Orthorhombic MnW3B8 from first principles

This crystal was derived from MnB2 (P6/mmm) by replacing 75% of the Mn by W in an ordered pattern.

How was it computed?
The DFT code relaxed the cell in r2SCAN, with the DFT code's soft PAW datasets, plane waves to 500 eV, Gaussian smearing of 0.1 eV. A copy was also relaxed with the hybrid HISS.

Computing times, on virtual CPUs of a shared AMD EPYC server
Method | k-points | One run
r2SCAN | 8×8×8 | 2.1 min on 1 CPU
r2SCAN+rVV10 | 8×8×8 | 99 s on 1 CPU
HISS | 8×8×8 | 95 s on 12 CPUs
PBEsol+DMFT (w2dynamics) | 8×8×8 | not given
One run is the wall time to compute the 12-atom cell from scratch, at fixed geometry with those k-points, plus any analysis of its bands, orbitals and charges, which differs between methods. DMFT's k-points and times are for primitive cells, which can have fewer atoms, and one run covers its bands and all the iterations of its loop.

r2SCAN tends to overstate a metal's moments. The formation energy's elemental references include antiferromagnetic fcc Mn. HISS tends to make a metal's bands too wide and its moments too large, so a GGA is often nearer to measurement. HISS is a doubly range-separated hybrid on PBE, with exact exchange only at middle range. Bulk MnW3B8 was computed with parallel spins. At its relaxed geometry under PBEsol, the lower of two antiparallel starts ends about 150 meV per magnetic atom lower, so the moment, gap and stability given are not the ground state's. That test may not hold for r2SCAN, which finds much larger moments.

What does the calculation predict?
Formation energy (eV/atom): r2SCAN gives −0.149
Spin moment per atom (μB): r2SCAN gives 0.35, HISS gives 0.39
Volume per atom (Å³): r2SCAN gives 8.67, HISS gives 8.58

It has no band gap in r2SCAN, and the states at the Fermi level are mainly W d and B p. It has none in HISS either. Dynamical mean-field theory (PBEsol+DMFT in w2dynamics; U = 6 eV and J = 0.76 eV on Mn d) describes the paramagnet at 600 K. Such results depend on U and J. The paramagnet is a bad metal, in which d electrons of Mn scatter too strongly to form quasiparticles, so it has no mass enhancement. It has unscreened d moments of up to 3.1 μB.

What is known of its stability?
At 0 K, r2SCAN finds it unstable in this magnetic order.

Where are the atoms?
The crystal is orthorhombic (Fmmm). Its primitive cell in fractional coordinates:
a, b, c = 4.454, 4.454, 6.186 Å; α, β, γ = 112.66°, 112.66°, 85.96°
B 0.5809 0.5809 0.6685
B 0.583 0.083 0.1659
B 0.083 0.583 0.1659
B 0.0875 0.0875 0.6685
B 0.417 0.917 0.8341
B 0.4191 0.4191 0.3315
B 0.9125 0.9125 0.3315
B 0.917 0.417 0.8341
W 0 0 0
W 0 0.5 0.5
W 0.5 0 0.5
Mn 0.5 0.5 0